Relaxed structures: Mo8SiGe3

In Mo8SiGe3, every Mo atom was replaced by V, Ta or W. Each began in the structure of Mo8SiGe3, and the atoms and the lattice relaxed within its symmetry.

Mo8SiGe3 (P422), relaxed in AM05 (VASP):
{"group": "P422", "cell": {"a": 5.971, "c": 4.976}, "sites": [["Ge", "1b", 0, 0, 0.5], ["Ge", "1c", 0.5, 0.5, 0], ["Ge", "1d", 0.5, 0.5, 0.5], ["Mo", "8p", 0.1492, 0.3462, 0.7535], ["Si", "1a", 0, 0, 0]]}

Mo8SiGe3 (P422), relaxed in r2SCAN+SOC (our DFT code):
{"group": "P422", "cell": {"a": 6.005, "c": 5.016}, "sites": [["Ge", "1b", 0, 0, 0.5], ["Ge", "1c", 0.5, 0.5, 0], ["Ge", "1d", 0.5, 0.5, 0.5], ["Mo", "8p", 0.1488, 0.3463, 0.7538], ["Si", "1a", 0, 0, 0]]}

Mo8SiGe3 (P422), relaxed in TM (VASP):
{"group": "P422", "cell": {"a": 5.996, "c": 4.992}, "sites": [["Ge", "1b", 0, 0, 0.5], ["Ge", "1c", 0.5, 0.5, 0], ["Ge", "1d", 0.5, 0.5, 0.5], ["Mo", "8p", 0.1501, 0.3453, 0.7534], ["Si", "1a", 0, 0, 0]]}

V8SiGe3 (P422), relaxed in PBEsol (our DFT code):
{"group": "P422", "cell": {"a": 5.693, "c": 4.995}, "sites": [["Ge", "1b", 0, 0, 0.5], ["Ge", "1c", 0.5, 0.5, 0], ["Ge", "1d", 0.5, 0.5, 0.5], ["Si", "1a", 0, 0, 0], ["V", "8p", 0.144, 0.3508, 0.7533]]}

V8SiGe3 (P422), relaxed in TM (VASP):
{"group": "P422", "cell": {"a": 5.743, "c": 4.977}, "sites": [["Ge", "1b", 0, 0, 0.5], ["Ge", "1c", 0.5, 0.5, 0], ["Ge", "1d", 0.5, 0.5, 0.5], ["Si", "1a", 0, 0, 0], ["V", "8p", 0.1473, 0.3461, 0.7522]]}

V8SiGe3 (P422), relaxed in HSE06 (our DFT code):
{"group": "P422", "cell": {"a": 5.7, "c": 5.006}, "sites": [["Ge", "1b", 0, 0, 0.5], ["Ge", "1c", 0.5, 0.5, 0], ["Ge", "1d", 0.5, 0.5, 0.5], ["Si", "1a", 0, 0, 0], ["V", "8p", 0.1434, 0.3518, 0.7531]]}

Ta8SiGe3 (P422), relaxed in PBEsol (our DFT code):
{"group": "P422", "cell": {"a": 6.161, "c": 5.162}, "sites": [["Ge", "1b", 0, 0, 0.5], ["Ge", "1c", 0.5, 0.5, 0], ["Ge", "1d", 0.5, 0.5, 0.5], ["Si", "1a", 0, 0, 0], ["Ta", "8p", 0.1588, 0.3357, 0.7531]]}

Ta8SiGe3 (P422), relaxed in TM (VASP):
{"group": "P422", "cell": {"a": 6.185, "c": 5.156}, "sites": [["Ge", "1b", 0, 0, 0.5], ["Ge", "1c", 0.5, 0.5, 0], ["Ge", "1d", 0.5, 0.5, 0.5], ["Si", "1a", 0, 0, 0], ["Ta", "8p", 0.1592, 0.3352, 0.7531]]}

Ta8SiGe3 (P422), relaxed in HSE06 (our DFT code):
{"group": "P422", "cell": {"a": 6.193, "c": 5.172}, "sites": [["Ge", "1b", 0, 0, 0.5], ["Ge", "1c", 0.5, 0.5, 0], ["Ge", "1d", 0.5, 0.5, 0.5], ["Si", "1a", 0, 0, 0], ["Ta", "8p", 0.16, 0.3342, 0.7531]]}

W8SiGe3 (P422), relaxed in PBEsol (our DFT code):
{"group": "P422", "cell": {"a": 6.011, "c": 4.952}, "sites": [["Ge", "1b", 0, 0, 0.5], ["Ge", "1c", 0.5, 0.5, 0], ["Ge", "1d", 0.5, 0.5, 0.5], ["Si", "1a", 0, 0, 0], ["W", "8p", 0.1514, 0.3431, 0.7535]]}

W8SiGe3 (P422), relaxed in AM05 (VASP):
{"group": "P422", "cell": {"a": 6.002, "c": 4.944}, "sites": [["Ge", "1b", 0, 0, 0.5], ["Ge", "1c", 0.5, 0.5, 0], ["Ge", "1d", 0.5, 0.5, 0.5], ["Si", "1a", 0, 0, 0], ["W", "8p", 0.1517, 0.3428, 0.7534]]}

W8SiGe3 (P422), relaxed in r2SCAN+SOC (our DFT code):
{"group": "P422", "cell": {"a": 6.022, "c": 4.976}, "sites": [["Ge", "1b", 0, 0, 0.5], ["Ge", "1c", 0.5, 0.5, 0], ["Ge", "1d", 0.5, 0.5, 0.5], ["Si", "1a", 0, 0, 0], ["W", "8p", 0.1515, 0.3428, 0.7536]]}

W8SiGe3 (P422), relaxed in TM (VASP):
{"group": "P422", "cell": {"a": 6.018, "c": 4.956}, "sites": [["Ge", "1b", 0, 0, 0.5], ["Ge", "1c", 0.5, 0.5, 0], ["Ge", "1d", 0.5, 0.5, 0.5], ["Si", "1a", 0, 0, 0], ["W", "8p", 0.1522, 0.3422, 0.7533]]}

W8SiGe3 (P422), relaxed in HSE06 (our DFT code):
{"group": "P422", "cell": {"a": 6.008, "c": 4.968}, "sites": [["Ge", "1b", 0, 0, 0.5], ["Ge", "1c", 0.5, 0.5, 0], ["Ge", "1d", 0.5, 0.5, 0.5], ["Si", "1a", 0, 0, 0], ["W", "8p", 0.1517, 0.3424, 0.7538]]}

V8SiGe3 (P422), held on the lattice of Mo8SiGe3, relaxed in r2SCAN (our DFT code):
{"group": "P422", "cell": {"a": 6.005, "c": 5.016}, "sites": [["Ge", "1b", 0, 0, 0.5], ["Ge", "1c", 0.5, 0.5, 0], ["Ge", "1d", 0.5, 0.5, 0.5], ["Si", "1a", 0, 0, 0], ["V", "8p", 0.1418, 0.3521, 0.7537]]}

V8SiGe3 (P422), held on the lattice of Mo8SiGe3, relaxed in PBEsol (our DFT code):
{"group": "P422", "cell": {"a": 5.978, "c": 4.984}, "sites": [["Ge", "1b", 0, 0, 0.5], ["Ge", "1c", 0.5, 0.5, 0], ["Ge", "1d", 0.5, 0.5, 0.5], ["Si", "1a", 0, 0, 0], ["V", "8p", 0.1424, 0.3513, 0.754]]}

V8SiGe3 (P422), held on the lattice of Mo8SiGe3, relaxed in HSE06 (our DFT code):
{"group": "P422", "cell": {"a": 5.976, "c": 4.998}, "sites": [["Ge", "1b", 0, 0, 0.5], ["Ge", "1c", 0.5, 0.5, 0], ["Ge", "1d", 0.5, 0.5, 0.5], ["Si", "1a", 0, 0, 0], ["V", "8p", 0.1389, 0.356, 0.753]]}
